Relaxed structures: Na3FeF6

In Na3FeF6, one Fe atom in 4 was replaced by Mn or Zn. All runs used one cell of 40 atoms, in which the atoms and the lattice relaxed.

Na3FeF6 (P21/c), spin-polarized, relaxed in r2SCAN:
{"group": "P2_1/c", "cell": {"a": 5.449, "b": 5.726, "c": 9.539, "beta": 124.18}, "sites": [["F", "4e", 0.1565, 0.1786, 0.4457], ["F", "4e", 0.2565, 0.7193, 0.4255], ["F", "4e", 0.3945, 0.0583, 0.2717], ["Fe", "2d", 0.5, 0, 0.5], ["Na", "2a", 0, 0, 0], ["Na", "4e", 0.2238, 0.0628, 0.744]]}

Na3FeF6 (P21/c), spin-polarized, relaxed in PBEsol:
{"group": "P2_1/c", "cell": {"a": 5.494, "b": 5.751, "c": 9.636, "beta": 124.34}, "sites": [["F", "4e", 0.1596, 0.1786, 0.4471], ["F", "4e", 0.256, 0.721, 0.4251], ["F", "4e", 0.3938, 0.0594, 0.2732], ["Fe", "2d", 0.5, 0, 0.5], ["Na", "2a", 0, 0, 0], ["Na", "4e", 0.2251, 0.0593, 0.7434]]}

Na3FeF6 (P21/c), spin-polarized, relaxed in r2SCAN+rVV10:
{"group": "P2_1/c", "cell": {"a": 5.411, "b": 5.704, "c": 9.464, "beta": 124.12}, "sites": [["F", "4e", 0.1539, 0.1782, 0.4447], ["F", "4e", 0.2575, 0.7177, 0.4259], ["F", "4e", 0.3947, 0.0576, 0.2705], ["Fe", "2d", 0.5, 0, 0.5], ["Na", "2a", 0, 0, 0], ["Na", "4e", 0.2237, 0.065, 0.7447]]}

Na3FeF6 (P21/c), spin-polarized, relaxed in HSE06:
{"group": "P2_1/c", "cell": {"a": 5.512, "b": 5.753, "c": 9.678, "beta": 124.22}, "sites": [["F", "4e", 0.1616, 0.1778, 0.4483], ["F", "4e", 0.2567, 0.7221, 0.4247], ["F", "4e", 0.3946, 0.0608, 0.2749], ["Fe", "2d", 0.5, 0, 0.5], ["Na", "2a", 0, 0, 0], ["Na", "4e", 0.2251, 0.0567, 0.7425]]}

Na3FeF6 (P21/c), spin-polarized, relaxed in HSE12s:
{"group": "P2_1/c", "cell": {"a": 5.475, "b": 5.71, "c": 9.605, "beta": 124.17}, "sites": [["F", "4e", 0.1618, 0.178, 0.4486], ["F", "4e", 0.2558, 0.7224, 0.424], ["F", "4e", 0.395, 0.0616, 0.2749], ["Fe", "2d", 0.5, 0, 0.5], ["Na", "2a", 0, 0, 0], ["Na", "4e", 0.2245, 0.0564, 0.7419]]}

Mn substituting for Fe in Na3FeF6 (P21/c), 1 in 4, spin-polarized, relaxed in r2SCAN:
{"group": "P-1", "cell": {"a": 7.859, "b": 7.966, "c": 9.513, "alpha": 112.62, "beta": 112.73, "gamma": 93.07}, "sites": [["F", "2i", 0.0172, 0.2388, 0.0842], ["F", "2i", 0.0204, 0.7398, 0.4286], ["F", "2i", 0.0815, 0.0257, 0.7291], ["F", "2i", 0.1686, 0.4883, 0.9455], ["F", "2i", 0.2261, 0.6639, 0.7684], ["F", "2i", 0.2486, 0.4232, 0.45], ["F", "2i", 0.2606, 0.0867, 0.5535], ["F", "2i", 0.2693, 0.8296, 0.2239], ["F", "2i", 0.3289, 0.0056, 0.0468], ["F", "2i", 0.4198, 0.4794, 0.2773], ["F", "2i", 0.484, 0.7761, 0.5814], ["F", "2i", 0.4886, 0.2697, 0.9279], ["Fe", "1b", 0, 0, 0.5], ["Fe", "2i", 0.2476, 0.748, 0.9966], ["Mn", "1h", 0.5, 0.5, 0.5], ["Na", "1f", 0.5, 0, 0.5], ["Na", "1g", 0, 0.5, 0.5], ["Na", "2i", 0.1447, 0.5856, 0.2467], ["Na", "2i", 0.1778, 0.1081, 0.2623], ["Na", "2i", 0.2494, 0.2498, 0.0019], ["Na", "2i", 0.3308, 0.3924, 0.747], ["Na", "2i", 0.3578, 0.9203, 0.7585]]}

Mn substituting for Fe in Na3FeF6 (P21/c), 1 in 4, spin-polarized, relaxed in PBEsol:
{"group": "P-1", "cell": {"a": 7.907, "b": 8.016, "c": 9.607, "alpha": 112.72, "beta": 112.88, "gamma": 92.88}, "sites": [["F", "2i", 0.017, 0.2407, 0.0853], ["F", "2i", 0.0197, 0.7405, 0.4284], ["F", "2i", 0.0822, 0.0255, 0.7277], ["F", "2i", 0.1704, 0.4892, 0.9464], ["F", "2i", 0.2259, 0.6627, 0.7692], ["F", "2i", 0.2504, 0.4257, 0.4511], ["F", "2i", 0.2592, 0.0854, 0.5524], ["F", "2i", 0.2686, 0.8294, 0.2218], ["F", "2i", 0.3271, 0.0038, 0.0452], ["F", "2i", 0.42, 0.4799, 0.2803], ["F", "2i", 0.4866, 0.7769, 0.5825], ["F", "2i", 0.4892, 0.269, 0.9282], ["Fe", "1b", 0, 0, 0.5], ["Fe", "2i", 0.2474, 0.7476, 0.9962], ["Mn", "1h", 0.5, 0.5, 0.5], ["Na", "1f", 0.5, 0, 0.5], ["Na", "1g", 0, 0.5, 0.5], ["Na", "2i", 0.1433, 0.5877, 0.2462], ["Na", "2i", 0.1766, 0.1091, 0.2634], ["Na", "2i", 0.2488, 0.2492, 0.0015], ["Na", "2i", 0.3326, 0.3913, 0.747], ["Na", "2i", 0.3589, 0.9177, 0.7583]]}

Mn substituting for Fe in Na3FeF6 (P21/c), 1 in 4, spin-polarized, relaxed in r2SCAN+rVV10:
{"group": "P-1", "cell": {"a": 7.816, "b": 7.923, "c": 9.443, "alpha": 112.58, "beta": 112.65, "gamma": 93.27}, "sites": [["F", "2i", 0.0175, 0.2374, 0.0839], ["F", "2i", 0.0209, 0.7392, 0.4288], ["F", "2i", 0.0804, 0.0258, 0.7303], ["F", "2i", 0.1668, 0.4871, 0.9443], ["F", "2i", 0.2261, 0.6649, 0.7674], ["F", "2i", 0.2476, 0.4216, 0.4492], ["F", "2i", 0.2622, 0.0877, 0.5551], ["F", "2i", 0.2698, 0.8296, 0.2254], ["F", "2i", 0.3305, 0.0074, 0.0484], ["F", "2i", 0.4198, 0.4787, 0.2752], ["F", "2i", 0.482, 0.7755, 0.5802], ["F", "2i", 0.4881, 0.2707, 0.9282], ["Fe", "1b", 0, 0, 0.5], ["Fe", "2i", 0.2477, 0.7482, 0.9967], ["Mn", "1h", 0.5, 0.5, 0.5], ["Na", "1f", 0.5, 0, 0.5], ["Na", "1g", 0, 0.5, 0.5], ["Na", "2i", 0.146, 0.5846, 0.2476], ["Na", "2i", 0.1792, 0.1073, 0.2611], ["Na", "2i", 0.2492, 0.2501, 0.0018], ["Na", "2i", 0.3297, 0.3937, 0.7476], ["Na", "2i", 0.3565, 0.922, 0.7579]]}

Mn substituting for Fe in Na3FeF6 (P21/c), 1 in 4, spin-polarized, relaxed in HSE06:
{"group": "P-1", "cell": {"a": 7.924, "b": 8.025, "c": 9.648, "alpha": 112.66, "beta": 112.85, "gamma": 92.67}, "sites": [["F", "2i", 0.0161, 0.2409, 0.0852], ["F", "2i", 0.0195, 0.7414, 0.4278], ["F", "2i", 0.0829, 0.0242, 0.7259], ["F", "2i", 0.1712, 0.4903, 0.947], ["F", "2i", 0.2269, 0.6626, 0.7709], ["F", "2i", 0.2509, 0.4266, 0.4519], ["F", "2i", 0.2576, 0.0846, 0.5508], ["F", "2i", 0.2671, 0.8289, 0.2199], ["F", "2i", 0.3262, 0.0024, 0.0442], ["F", "2i", 0.4201, 0.4812, 0.2822], ["F", "2i", 0.488, 0.7769, 0.5835], ["F", "2i", 0.4903, 0.2685, 0.9276], ["Fe", "1b", 0, 0, 0.5], ["Fe", "2i", 0.2472, 0.7474, 0.996], ["Mn", "1h", 0.5, 0.5, 0.5], ["Na", "1f", 0.5, 0, 0.5], ["Na", "1g", 0, 0.5, 0.5], ["Na", "2i", 0.1418, 0.5884, 0.2453], ["Na", "2i", 0.1755, 0.1103, 0.2645], ["Na", "2i", 0.2485, 0.2488, 0.001], ["Na", "2i", 0.3339, 0.3898, 0.7457], ["Na", "2i", 0.3607, 0.9164, 0.7593]]}

Mn substituting for Fe in Na3FeF6 (P21/c), 1 in 4, spin-polarized, relaxed in HSE12s:
{"group": "P-1", "cell": {"a": 7.87, "b": 7.965, "c": 9.579, "alpha": 112.65, "beta": 112.82, "gamma": 92.64}, "sites": [["F", "2i", 0.0162, 0.2411, 0.0854], ["F", "2i", 0.0187, 0.741, 0.4269], ["F", "2i", 0.0832, 0.0233, 0.7258], ["F", "2i", 0.1711, 0.4904, 0.9473], ["F", "2i", 0.2277, 0.6626, 0.7712], ["F", "2i", 0.2507, 0.4264, 0.4522], ["F", "2i", 0.2577, 0.0843, 0.5505], ["F", "2i", 0.2666, 0.8295, 0.2201], ["F", "2i", 0.3264, 0.0028, 0.0443], ["F", "2i", 0.4195, 0.4816, 0.2817], ["F", "2i", 0.4883, 0.7763, 0.5838], ["F", "2i", 0.4899, 0.2678, 0.9267], ["Fe", "1b", 0, 0, 0.5], ["Fe", "2i", 0.2473, 0.7475, 0.9962], ["Mn", "1h", 0.5, 0.5, 0.5], ["Na", "1f", 0.5, 0, 0.5], ["Na", "1g", 0, 0.5, 0.5], ["Na", "2i", 0.1414, 0.5879, 0.2446], ["Na", "2i", 0.1752, 0.1108, 0.2647], ["Na", "2i", 0.2487, 0.249, 0.001], ["Na", "2i", 0.3338, 0.3893, 0.7447], ["Na", "2i", 0.3611, 0.9167, 0.76]]}

Zn substituting for Fe in Na3FeF6 (P21/c), 1 in 4, spin-polarized, relaxed in r2SCAN:
{"group": "P-1", "cell": {"a": 7.893, "b": 7.894, "c": 9.59, "alpha": 113.44, "beta": 112.36, "gamma": 92.91}, "sites": [["F", "2i", 0.0451, 0.1037, 0.7751], ["F", "2i", 0.066, 0.3466, 0.0731], ["F", "2i", 0.0911, 0.2975, 0.5653], ["F", "2i", 0.1478, 0.7022, 0.7419], ["F", "2i", 0.2162, 0.5351, 0.451], ["F", "2i", 0.2224, 0.0551, 0.0604], ["F", "2i", 0.2771, 0.4494, 0.9459], ["F", "2i", 0.295, 0.9777, 0.5564], ["F", "2i", 0.3539, 0.7941, 0.2735], ["F", "2i", 0.411, 0.1872, 0.4263], ["F", "2i", 0.4292, 0.1532, 0.9225], ["F", "2i", 0.4516, 0.3966, 0.225], ["Fe", "1f", 0.5, 0, 0.5], ["Fe", "2i", 0.2484, 0.249, 0.0003], ["Na", "1b", 0, 0, 0.5], ["Na", "1h", 0.5, 0.5, 0.5], ["Na", "2i", 0.0844, 0.6501, 0.2666], ["Na", "2i", 0.107, 0.1822, 0.27], ["Na", "2i", 0.2516, 0.7546, 0.0061], ["Na", "2i", 0.3887, 0.3334, 0.7422], ["Na", "2i", 0.3905, 0.831, 0.727], ["Zn", "1g", 0, 0.5, 0.5]]}

Zn substituting for Fe in Na3FeF6 (P21/c), 1 in 4, spin-polarized, relaxed in PBEsol:
{"group": "P-1", "cell": {"a": 7.947, "b": 7.956, "c": 9.655, "alpha": 112.37, "beta": 113.4, "gamma": 92.7}, "sites": [["F", "2i", 0.0374, 0.7204, 0.9527], ["F", "2i", 0.0519, 0.224, 0.553], ["F", "2i", 0.1063, 0.0494, 0.2777], ["F", "2i", 0.1545, 0.4334, 0.4286], ["F", "2i", 0.1992, 0.6463, 0.2434], ["F", "2i", 0.2058, 0.4098, 0.9367], ["F", "2i", 0.2947, 0.8578, 0.7761], ["F", "2i", 0.317, 0.0892, 0.0755], ["F", "2i", 0.3476, 0.0752, 0.5809], ["F", "2i", 0.3951, 0.4551, 0.7245], ["F", "2i", 0.4431, 0.278, 0.4413], ["F", "2i", 0.4777, 0.798, 0.0534], ["Fe", "1d", 0.5, 0, 0], ["Fe", "2i", 0.2516, 0.2525, 0.5008], ["Na", "1a", 0, 0, 0], ["Na", "1e", 0.5, 0.5, 0], ["Na", "2i", 0.1469, 0.5857, 0.7672], ["Na", "2i", 0.1617, 0.1141, 0.7582], ["Na", "2i", 0.2564, 0.7528, 0.5079], ["Na", "2i", 0.3156, 0.393, 0.2272], ["Na", "2i", 0.3256, 0.8825, 0.2224], ["Zn", "1c", 0, 0.5, 0]]}

Zn substituting for Fe in Na3FeF6 (P21/c), 1 in 4, spin-polarized, relaxed in r2SCAN+rVV10:
{"group": "P-1", "cell": {"a": 7.849, "b": 7.856, "c": 9.527, "alpha": 112.34, "beta": 113.44, "gamma": 93.22}, "sites": [["F", "2i", 0.0085, 0.2258, 0.0731], ["F", "2i", 0.0158, 0.7383, 0.4257], ["F", "2i", 0.0796, 0.02, 0.7273], ["F", "2i", 0.1603, 0.4936, 0.9396], ["F", "2i", 0.226, 0.6713, 0.7738], ["F", "2i", 0.234, 0.4143, 0.4501], ["F", "2i", 0.2624, 0.0804, 0.5571], ["F", "2i", 0.2702, 0.8284, 0.226], ["F", "2i", 0.3326, 0.004, 0.0536], ["F", "2i", 0.4073, 0.4612, 0.2583], ["F", "2i", 0.473, 0.7686, 0.5661], ["F", "2i", 0.4919, 0.2703, 0.9227], ["Fe", "1b", 0, 0, 0.5], ["Fe", "2i", 0.248, 0.7486, 0.9997], ["Na", "1f", 0.5, 0, 0.5], ["Na", "1g", 0, 0.5, 0.5], ["Na", "2i", 0.1633, 0.5866, 0.27], ["Na", "2i", 0.1838, 0.1155, 0.2657], ["Na", "2i", 0.2455, 0.2484, 0.9939], ["Na", "2i", 0.3346, 0.3966, 0.7288], ["Na", "2i", 0.3528, 0.911, 0.7432], ["Zn", "1h", 0.5, 0.5, 0.5]]}
